Relaxed structures: Cd4SnS5

In Cd4SnS5, every S atom was replaced by Se or Te. Each began in the structure of Cd4SnS5, and the atoms and the lattice relaxed within its symmetry.

Cd4SnS5 (I4/mmm), relaxed in LDA (VASP):
{"group": "I4/mmm", "cell": {"a": 3.84, "c": 27.009}, "sites": [["Cd", "4e", 0, 0, 0.2012], ["Cd", "4e", 0, 0, 0.3973], ["S", "2b", 0, 0, 0.5], ["S", "4e", 0, 0, 0.1024], ["S", "4e", 0, 0, 0.2994], ["Sn", "2a", 0, 0, 0]]}

Cd4SnS5 (I4/mmm), relaxed in TM (VASP):
{"group": "I4/mmm", "cell": {"a": 3.893, "c": 27.337}, "sites": [["Cd", "4e", 0, 0, 0.2013], ["Cd", "4e", 0, 0, 0.3977], ["S", "2b", 0, 0, 0.5], ["S", "4e", 0, 0, 0.1028], ["S", "4e", 0, 0, 0.2995], ["Sn", "2a", 0, 0, 0]]}

Cd4SnS5 (I4/mmm), relaxed in rev-vdW-DF2 (CP2K):
{"group": "I4/mmm", "cell": {"a": 3.957, "c": 27.814}, "sites": [["Cd", "4e", 0, 0, 0.2013], ["Cd", "4e", 0, 0, 0.3971], ["S", "2b", 0, 0, 0.5], ["S", "4e", 0, 0, 0.1031], ["S", "4e", 0, 0, 0.2992], ["Sn", "2a", 0, 0, 0]]}

Cd4SnSe5 (I4/mmm), relaxed in r2SCAN+SOC (our DFT code):
{"group": "I4/mmm", "cell": {"a": 4.072, "c": 28.655}, "sites": [["Cd", "4e", 0, 0, 0.2012], ["Cd", "4e", 0, 0, 0.3974], ["Se", "2b", 0, 0, 0.5], ["Se", "4e", 0, 0, 0.1024], ["Se", "4e", 0, 0, 0.2994], ["Sn", "2a", 0, 0, 0]]}

Cd4SnSe5 (I4/mmm), relaxed in TM (VASP):
{"group": "I4/mmm", "cell": {"a": 4.04, "c": 28.453}, "sites": [["Cd", "4e", 0, 0, 0.2012], ["Cd", "4e", 0, 0, 0.3979], ["Se", "2b", 0, 0, 0.5], ["Se", "4e", 0, 0, 0.1021], ["Se", "4e", 0, 0, 0.2996], ["Sn", "2a", 0, 0, 0]]}

Cd4SnSe5 (I4/mmm), relaxed in HSE06 (our DFT code):
{"group": "I4/mmm", "cell": {"a": 4.079, "c": 28.603}, "sites": [["Cd", "4e", 0, 0, 0.2012], ["Cd", "4e", 0, 0, 0.3976], ["Se", "2b", 0, 0, 0.5], ["Se", "4e", 0, 0, 0.103], ["Se", "4e", 0, 0, 0.2994], ["Sn", "2a", 0, 0, 0]]}

Cd4SnSe5 (I4/mmm), relaxed in HISS (our DFT code):
{"group": "I4/mmm", "cell": {"a": 4.068, "c": 28.487}, "sites": [["Cd", "4e", 0, 0, 0.2012], ["Cd", "4e", 0, 0, 0.3975], ["Se", "2b", 0, 0, 0.5], ["Se", "4e", 0, 0, 0.1032], ["Se", "4e", 0, 0, 0.2994], ["Sn", "2a", 0, 0, 0]]}

Cd4SnTe5 (I4/mmm), relaxed in LDA (VASP):
{"group": "I4/mmm", "cell": {"a": 4.246, "c": 29.981}, "sites": [["Cd", "4e", 0, 0, 0.2014], ["Cd", "4e", 0, 0, 0.3979], ["Sn", "2a", 0, 0, 0], ["Te", "2b", 0, 0, 0.5], ["Te", "4e", 0, 0, 0.1013], ["Te", "4e", 0, 0, 0.3]]}

Cd4SnTe5 (I4/mmm), relaxed in r2SCAN+SOC (our DFT code):
{"group": "I4/mmm", "cell": {"a": 4.334, "c": 30.72}, "sites": [["Cd", "4e", 0, 0, 0.2012], ["Cd", "4e", 0, 0, 0.3974], ["Sn", "2a", 0, 0, 0], ["Te", "2b", 0, 0, 0.5], ["Te", "4e", 0, 0, 0.1011], ["Te", "4e", 0, 0, 0.2999]]}

Cd4SnTe5 (I4/mmm), relaxed in TM (VASP):
{"group": "I4/mmm", "cell": {"a": 4.281, "c": 30.304}, "sites": [["Cd", "4e", 0, 0, 0.2013], ["Cd", "4e", 0, 0, 0.3979], ["Sn", "2a", 0, 0, 0], ["Te", "2b", 0, 0, 0.5], ["Te", "4e", 0, 0, 0.101], ["Te", "4e", 0, 0, 0.3001]]}

Cd4SnTe5 (I4/mmm), relaxed in HSE06 (our DFT code):
{"group": "I4/mmm", "cell": {"a": 4.327, "c": 30.664}, "sites": [["Cd", "4e", 0, 0, 0.2012], ["Cd", "4e", 0, 0, 0.3977], ["Sn", "2a", 0, 0, 0], ["Te", "2b", 0, 0, 0.5], ["Te", "4e", 0, 0, 0.1012], ["Te", "4e", 0, 0, 0.2999]]}

Cd4SnTe5 (I4/mmm), relaxed in HISS (our DFT code):
{"group": "I4/mmm", "cell": {"a": 4.317, "c": 30.572}, "sites": [["Cd", "4e", 0, 0, 0.2012], ["Cd", "4e", 0, 0, 0.3977], ["Sn", "2a", 0, 0, 0], ["Te", "2b", 0, 0, 0.5], ["Te", "4e", 0, 0, 0.1014], ["Te", "4e", 0, 0, 0.2997]]}

Cd4SnTe5 (I4/mmm), relaxed in rev-vdW-DF2 (CP2K):
{"group": "I4/mmm", "cell": {"a": 4.385, "c": 30.963}, "sites": [["Cd", "4e", 0, 0, 0.2015], ["Cd", "4e", 0, 0, 0.398], ["Sn", "2a", 0, 0, 0], ["Te", "2b", 0, 0, 0.5], ["Te", "4e", 0, 0, 0.1015], ["Te", "4e", 0, 0, 0.3]]}

Cd4SnSe5 (I4/mmm), held on the lattice of Cd4SnS5, relaxed in r2SCAN (our DFT code):
{"group": "I4/mmm", "cell": {"a": 3.918, "c": 27.466}, "sites": [["Cd", "4e", 0, 0, 0.2012], ["Cd", "4e", 0, 0, 0.3983], ["Se", "2b", 0, 0, 0.5], ["Se", "4e", 0, 0, 0.1019], ["Se", "4e", 0, 0, 0.2998], ["Sn", "2a", 0, 0, 0]]}

Cd4SnSe5 (I4/mmm), held on the lattice of Cd4SnS5, relaxed in PBEsol (our DFT code):
{"group": "I4/mmm", "cell": {"a": 3.871, "c": 27.22}, "sites": [["Cd", "4e", 0, 0, 0.2013], ["Cd", "4e", 0, 0, 0.3984], ["Se", "2b", 0, 0, 0.5], ["Se", "4e", 0, 0, 0.1017], ["Se", "4e", 0, 0, 0.3], ["Sn", "2a", 0, 0, 0]]}

Cd4SnSe5 (I4/mmm), held on the lattice of Cd4SnS5, relaxed in r2SCAN+SOC (our DFT code):
{"group": "I4/mmm", "cell": {"a": 3.917, "c": 27.463}, "sites": [["Cd", "4e", 0, 0, 0.2012], ["Cd", "4e", 0, 0, 0.3983], ["Se", "2b", 0, 0, 0.5], ["Se", "4e", 0, 0, 0.1019], ["Se", "4e", 0, 0, 0.2998], ["Sn", "2a", 0, 0, 0]]}

Cd4SnSe5 (I4/mmm), held on the lattice of Cd4SnS5, relaxed in TM (VASP):
{"group": "I4/mmm", "cell": {"a": 3.893, "c": 27.336}, "sites": [["Cd", "4e", 0, 0, 0.2013], ["Cd", "4e", 0, 0, 0.3987], ["Se", "2b", 0, 0, 0.5], ["Se", "4e", 0, 0, 0.1017], ["Se", "4e", 0, 0, 0.3], ["Sn", "2a", 0, 0, 0]]}

Cd4SnSe5 (I4/mmm), held on the lattice of Cd4SnS5, relaxed in HSE06 (our DFT code):
{"group": "I4/mmm", "cell": {"a": 3.922, "c": 27.435}, "sites": [["Cd", "4e", 0, 0, 0.2012], ["Cd", "4e", 0, 0, 0.3985], ["Se", "2b", 0, 0, 0.5], ["Se", "4e", 0, 0, 0.1022], ["Se", "4e", 0, 0, 0.2998], ["Sn", "2a", 0, 0, 0]]}

Cd4SnSe5 (I4/mmm), held on the lattice of Cd4SnS5, relaxed in HISS (our DFT code):
{"group": "I4/mmm", "cell": {"a": 3.909, "c": 27.341}, "sites": [["Cd", "4e", 0, 0, 0.2013], ["Cd", "4e", 0, 0, 0.3986], ["Se", "2b", 0, 0, 0.5], ["Se", "4e", 0, 0, 0.1024], ["Se", "4e", 0, 0, 0.2999], ["Sn", "2a", 0, 0, 0]]}
